Trigonal MgHg4S3Se2 from first principles

MgHg4S3Se2 was built from MgCd4S3Se2 (R3m; itself made from CdS by substitution) by replacing Cd by Hg.

How was it computed?
We optimised the atoms and lattice with plane-wave r2SCAN, keeping the symmetry. For comparison we relaxed it with the hybrid HSE06 and PBEsol.

Computing times, on virtual CPUs of a shared AMD EPYC server
Method | k-points | One run
r2SCAN | 8×8×8 | 4.5 min on 1 CPU
PBEsol | 8×8×8 | 2.5 min on 1 CPU
r2SCAN (second run) | 8×8×8 | 68 s on 2 CPUs
HSE06 | 8×8×8 | 1.9 min on 16 CPUs
HSE12 | 8×8×8 | 1.8 min on 16 CPUs
One run is the wall time to compute the 10-atom cell from scratch, at fixed geometry with those k-points, plus any analysis of its bands, orbitals and charges, which differs between methods.

Spin-orbit coupling is left out of the properties listed below, though the crystal holds Hg. The formation energy's elemental references include the S8 molecule.

Where are the atoms?
The crystal is trigonal, R3m (No. 160, hexagonal axes), with a = 4.226 Å, c = 51.769 Å. Its sites are Mg 3a (0, 0, 0.3985); S 3a (0, 0, 0.0529), 3a (0, 0, 0.4458), 3a (0, 0, 0.6534); Se 3a (0, 0, 0.8466), 3a (0, 0, 0.2509); Hg 3a (0, 0, 0.0031), 3a (0, 0, 0.7951), 3a (0, 0, 0.1996), 3a (0, 0, 0.6040).

What is known of its stability?
At 0 K, PBEsol finds no imaginary vibration at the zone centre.

What does the calculation predict?
Band gap (eV): r2SCAN gives 0.00, HSE06 gives 0.27, PBEsol gives 0.00
Formation energy (eV/atom): r2SCAN gives −0.509, HSE06 gives −0.524, PBEsol gives −0.433
Volume per atom (Å³): r2SCAN gives 26.69, HSE06 gives 26.65, PBEsol gives 26.11
Bulk modulus (GPa): r2SCAN gives 55, PBEsol gives 55
Shear modulus (GPa): r2SCAN gives 15, PBEsol gives 15
Debye temperature from elasticity (K): r2SCAN gives 168, PBEsol gives 169

It has no band gap in r2SCAN. The hybrid HSE12 in a DFT program disagrees on the band gap, giving 0.54 eV.